Relaxed structures: Ga6PAs5

In Ga6PAs5, every Ga atom was replaced by Al or In. Each began in the structure of Ga6PAs5, and the atoms and the lattice relaxed within its symmetry.

Ga6PAs5 (P3m1), relaxed in r2SCAN:
{"group": "P3m1", "cell": {"a": 3.968, "c": 19.64}, "sites": [["As", "1b", "1/3", "2/3", 0.4565], ["As", "1b", "1/3", "2/3", 0.7927], ["As", "1c", "2/3", "1/3", 0.2884], ["As", "1c", "2/3", "1/3", 0.6246], ["As", "1c", "2/3", "1/3", 0.9607], ["Ga", "1b", "1/3", "2/3", 0.0038], ["Ga", "1b", "1/3", "2/3", 0.3313], ["Ga", "1b", "1/3", "2/3", 0.6674], ["Ga", "1c", "2/3", "1/3", 0.163], ["Ga", "1c", "2/3", "1/3", 0.4993], ["Ga", "1c", "2/3", "1/3", 0.8355], ["P", "1b", "1/3", "2/3", 0.1247]]}

Ga6PAs5 (P3m1), relaxed in r2SCAN+D3(BJ)-ATM:
{"group": "P3m1", "cell": {"a": 3.953, "c": 19.568}, "sites": [["As", "1b", "1/3", "2/3", 0.4565], ["As", "1b", "1/3", "2/3", 0.7927], ["As", "1c", "2/3", "1/3", 0.2884], ["As", "1c", "2/3", "1/3", 0.6246], ["As", "1c", "2/3", "1/3", 0.9606], ["Ga", "1b", "1/3", "2/3", 0.0038], ["Ga", "1b", "1/3", "2/3", 0.3313], ["Ga", "1b", "1/3", "2/3", 0.6675], ["Ga", "1c", "2/3", "1/3", 0.163], ["Ga", "1c", "2/3", "1/3", 0.4994], ["Ga", "1c", "2/3", "1/3", 0.8355], ["P", "1b", "1/3", "2/3", 0.1248]]}

Al6PAs5 (P3m1), relaxed in r2SCAN (doubtful: two programs disagree under PBEsol):
{"group": "P3m1", "cell": {"a": 3.982, "c": 19.652}, "sites": [["Al", "1b", "1/3", "2/3", 0.0038], ["Al", "1b", "1/3", "2/3", 0.3311], ["Al", "1b", "1/3", "2/3", 0.6673], ["Al", "1c", "2/3", "1/3", 0.1629], ["Al", "1c", "2/3", "1/3", 0.4992], ["Al", "1c", "2/3", "1/3", 0.8354], ["As", "1b", "1/3", "2/3", 0.4565], ["As", "1b", "1/3", "2/3", 0.7928], ["As", "1c", "2/3", "1/3", 0.2884], ["As", "1c", "2/3", "1/3", 0.6247], ["As", "1c", "2/3", "1/3", 0.9608], ["P", "1b", "1/3", "2/3", 0.1251]]}

Al6PAs5 (P3m1), relaxed in PBEsol (doubtful: two programs disagree under PBEsol):
{"group": "P3m1", "cell": {"a": 3.979, "c": 19.626}, "sites": [["Al", "1b", "1/3", "2/3", 0.004], ["Al", "1b", "1/3", "2/3", 0.3309], ["Al", "1b", "1/3", "2/3", 0.6674], ["Al", "1c", "2/3", "1/3", 0.1626], ["Al", "1c", "2/3", "1/3", 0.4991], ["Al", "1c", "2/3", "1/3", 0.8356], ["As", "1b", "1/3", "2/3", 0.4564], ["As", "1b", "1/3", "2/3", 0.7929], ["As", "1c", "2/3", "1/3", 0.2882], ["As", "1c", "2/3", "1/3", 0.6247], ["As", "1c", "2/3", "1/3", 0.961], ["P", "1b", "1/3", "2/3", 0.1253]]}

In6PAs5 (P3m1), relaxed in r2SCAN:
{"group": "P3m1", "cell": {"a": 4.286, "c": 21.138}, "sites": [["As", "1b", "1/3", "2/3", 0.4565], ["As", "1b", "1/3", "2/3", 0.7927], ["As", "1c", "2/3", "1/3", 0.2885], ["As", "1c", "2/3", "1/3", 0.6246], ["As", "1c", "2/3", "1/3", 0.9607], ["In", "1b", "1/3", "2/3", 0.0036], ["In", "1b", "1/3", "2/3", 0.3312], ["In", "1b", "1/3", "2/3", 0.6673], ["In", "1c", "2/3", "1/3", 0.163], ["In", "1c", "2/3", "1/3", 0.4993], ["In", "1c", "2/3", "1/3", 0.8354], ["P", "1b", "1/3", "2/3", 0.1252]]}

In6PAs5 (P3m1), relaxed in r2SCAN+D3(BJ)-ATM:
{"group": "P3m1", "cell": {"a": 4.269, "c": 21.058}, "sites": [["As", "1b", "1/3", "2/3", 0.4565], ["As", "1b", "1/3", "2/3", 0.7927], ["As", "1c", "2/3", "1/3", 0.2884], ["As", "1c", "2/3", "1/3", 0.6246], ["As", "1c", "2/3", "1/3", 0.9607], ["In", "1b", "1/3", "2/3", 0.0036], ["In", "1b", "1/3", "2/3", 0.3312], ["In", "1b", "1/3", "2/3", 0.6674], ["In", "1c", "2/3", "1/3", 0.163], ["In", "1c", "2/3", "1/3", 0.4993], ["In", "1c", "2/3", "1/3", 0.8354], ["P", "1b", "1/3", "2/3", 0.1252]]}

Al6PAs5 (P3m1), held on the lattice of Ga6PAs5, relaxed in r2SCAN:
{"group": "P3m1", "cell": {"a": 3.968, "c": 19.64}, "sites": [["Al", "1b", "1/3", "2/3", 0.0038], ["Al", "1b", "1/3", "2/3", 0.3312], ["Al", "1b", "1/3", "2/3", 0.6674], ["Al", "1c", "2/3", "1/3", 0.163], ["Al", "1c", "2/3", "1/3", 0.4993], ["Al", "1c", "2/3", "1/3", 0.8355], ["As", "1b", "1/3", "2/3", 0.4565], ["As", "1b", "1/3", "2/3", 0.7927], ["As", "1c", "2/3", "1/3", 0.2883], ["As", "1c", "2/3", "1/3", 0.6246], ["As", "1c", "2/3", "1/3", 0.9607], ["P", "1b", "1/3", "2/3", 0.125]]}

Al6PAs5 (P3m1), held on the lattice of Ga6PAs5, relaxed in PBEsol:
{"group": "P3m1", "cell": {"a": 3.961, "c": 19.6}, "sites": [["Al", "1b", "1/3", "2/3", 0.0041], ["Al", "1b", "1/3", "2/3", 0.331], ["Al", "1b", "1/3", "2/3", 0.6675], ["Al", "1c", "2/3", "1/3", 0.1627], ["Al", "1c", "2/3", "1/3", 0.4992], ["Al", "1c", "2/3", "1/3", 0.8356], ["As", "1b", "1/3", "2/3", 0.4563], ["As", "1b", "1/3", "2/3", 0.7928], ["As", "1c", "2/3", "1/3", 0.2881], ["As", "1c", "2/3", "1/3", 0.6246], ["As", "1c", "2/3", "1/3", 0.9609], ["P", "1b", "1/3", "2/3", 0.1252]]}
